Hexagonal Sc2V from first principles

This crystal was derived from Ti2V (P-6m2; itself made from Ti by substitution) by replacing Ti by Sc.

Structure relaxed by PBEsol in the program VASP. Also run on that structure: r2SCAN (VASP). Relaxed separately: the machine-learned potential SevenNet-0.

Computing times, on virtual CPUs of a shared server
Method | k-points | Work | Runs | Total CPU time
PBEsol (VASP) | 9×9×13 | 5 cells of 3 atoms, relaxed | 32 | 51 min
r2SCAN (VASP) | 9×9×13 | 5 cells of 3 atoms, fixed geometry | 10 | 34 min
SevenNet-0 | n/a | 5 cells of 3 atoms, relaxed, some with phonons and elastic constants | 68 | under 20 s
This crystal was computed as one of a series. A total includes any relaxation, mostly from another method's geometry, and further runs for band edges, spin states, other properties or references, whose cells and meshes can differ.

The Fermi velocity is from interpolated bands, which at times puts it 10 to 20% too low. The density of states is a broadened average over interpolated bands, and can be 20% or more from the value at the Fermi level itself. Bulk Sc2V was computed with parallel spins. At its relaxed geometry under PBEsol, the lower of two antiparallel starts ends about 20 meV per magnetic atom higher, and no other order was tried.

Formation energy (eV/atom): PBEsol gives 0.258, SevenNet-0 gives 0.292
Spin moment per atom (μB): PBEsol gives 0.24, r2SCAN gives 0.31
Volume per atom (Å³): PBEsol gives 19.10, SevenNet-0 gives 20.34
Bulk modulus (GPa): SevenNet-0 gives 58
Density of states at E_F (states/eV per atom): PBEsol gives 1.11, r2SCAN gives 0.77
Mean Fermi velocity (10⁵ m/s): PBEsol gives 2.5, r2SCAN gives 3.3

It has no band gap in PBEsol, and the states at the Fermi level are mainly V d and Sc d.

At 0 K, SevenNet-0 finds it unstable, with imaginary vibration at the zone centre (down to 103i cm⁻¹). In PBEsol it is unstable against its elements.

The crystal is hexagonal (P-6m2). Its primitive cell in POSCAR format:
Sc2V
1.0
4.6992 0 0
-2.3496 4.0696 0
0 0 2.9965
Sc V
2 1
Direct
0 0 0
0.3333 0.6667 0.5
0.6667 0.3333 0.5